Computed properties of GeCSi10 (Cm)

GeCSi10 was derived from GeSi5 (C2/m; itself made from Si by substitution) by replacing 50% of the Ge by C in an ordered pattern.

We optimised the atoms and lattice with plane-wave LDA in GPAW, keeping the symmetry. For comparison we relaxed it with the machine-learned potential PET-OMat-S.

Computing times, on virtual CPUs of a shared server
Method | k-points | One run
LDA (GPAW) | 9×9×4 | 6.1 min on 8 CPUs
r2SCAN (VASP) | 9×9×4 | not given
PET-OMat-S | n/a | under 1 s on 1 CPU
One run is the wall time to compute the 12-atom cell from scratch, at fixed geometry with those k-points, plus any analysis of its bands, orbitals and charges, which differs between methods.

The density of states is a broadened average over interpolated bands, and can be 20% or more from the value at the Fermi level itself. The formation energy's elemental references include diamond-cubic C.

data_GeCSi10
_symmetry_space_group_name_H-M 'Cm'
_symmetry_Int_Tables_number 8
_cell_length_a 13.788
_cell_length_b 3.687
_cell_length_c 8.865
_cell_angle_alpha 90
_cell_angle_beta 106.35
_cell_angle_gamma 90
loop_
_atom_site_label
_atom_site_fract_x
_atom_site_fract_y
_atom_site_fract_z
Si1 0.5265 0 0.6211
Si2 0.9197 0 0.9218
Si3 0.4109 0 0.7658
Si4 0.8059 0 0.0712
Si5 0.2663 0 0.5623
Si6 0.7594 0 0.4026
Si7 0.2056 0 0.9742
Si8 0.5868 0 0.2518
Si9 0.0768 0 0.0938
Si10 0.4411 0 0.351
C1 0.865 0 0.2946
Ge1 0.136 0 0.6898

Property | Method and value
Formation energy (eV/atom) | LDA gives 0.138, PET-OMat-S gives 0.130
Volume per atom (Å³) | LDA gives 18.02, PET-OMat-S gives 18.71
Bulk modulus (GPa) | PET-OMat-S gives 90
Density of states within 0.4 eV of E_F (states/eV per atom) | LDA gives 0.09

It has no band gap in LDA, and the states at the Fermi level are mainly Si p. The tight-binding model GFN1-xTB disagrees on the volume per atom, giving 20.18 Å³.

At 0 K, PET-OMat-S finds no imaginary vibration in a supercell of 24 atoms. In LDA it is unstable against its elements.